InGa4P3As2 (Imm2)

This crystal was modelled from InAl4P3As2 (Imm2; itself made from AlP by substitution) by replacing Al by Ga.

Method
Structure relaxed by HSE06 in our DFT code. Relaxed separately: r2SCAN (our DFT code) and the machine-learned potential PET-OMAD-S.

Computing times, on virtual CPUs of a shared AMD EPYC server
Method | k-points | One run
HSE06 (our DFT code) | 6×6×6 | 59 s on 8 CPUs
HSE06 (VASP) | 4×4×4 | not given
r2SCAN (our DFT code) | 6×6×6 | 2.4 min on 1 CPU
r2SCAN+D4 (our DFT code) | 6×6×6 | 62 s on 1 CPU
rMGGAC (VASP) | 6×6×6 | not given
DD-RSH-CAM (our DFT code) | 3×3×3 | 86 s on 1 CPU
PET-OMAD-S | n/a | under 1 s on 1 CPU
One run is the wall time to compute the 10-atom cell from scratch, at fixed geometry with those k-points, plus any analysis of its bands, orbitals and charges, which differs between methods. One run of DD-RSH-CAM (our DFT code) leaves out the run for its permittivity. Semilocal runs correct the energies, forces and stresses of HSE06 (VASP) for a coarse k-mesh, and a single run's time leaves them out.

The formation energy's elemental references include orthorhombic P.

Properties
Property | Method and value
Band gap (eV) | HSE06 gives 1.73, r2SCAN gives 1.39
Formation energy (eV/atom) | HSE06 gives −0.451, r2SCAN gives −0.459, PET-OMAD-S gives −0.320
Volume per atom (Å³) | HSE06 gives 22.40, r2SCAN gives 22.27, PET-OMAD-S gives 22.14
Bulk modulus (GPa) | PET-OMAD-S gives 69
Harmonic-mean electron mass (m_e) | r2SCAN gives 0.087
Harmonic-mean hole mass (m_e) | r2SCAN gives 0.18

In HSE06 the gap is direct; the valence edge is mainly As p and P p; the conduction edge is mainly Ga s and P s. VdW-DF-cx in the program Quantum ESPRESSO disagrees on the band gap, giving 0.72 eV. PBEsol in the program VASP disagrees on the band gap, giving 0.88 eV.

Stability
At 0 K, PET-OMAD-S finds no imaginary vibration in a supercell of 80 atoms.

Structure
{"space_group": "Imm2 (No. 44)", "abc_angstrom": [3.983, 19.922, 5.645], "angles": [90, 90, 90], "sites": [["Ga", "4d", 0, 0.3998, 0.0071], ["Ga", "4d", 0, 0.1994, 0.9887], ["P", "4d", 0, 0.1035, 0.7418], ["P", "2b", 0.5, 0, 0.2819], ["As", "4d", 0, 0.3014, 0.7428], ["In", "2a", 0, 0, 0.0074]]}

In has 4 P at 2.52 to 2.55 Å.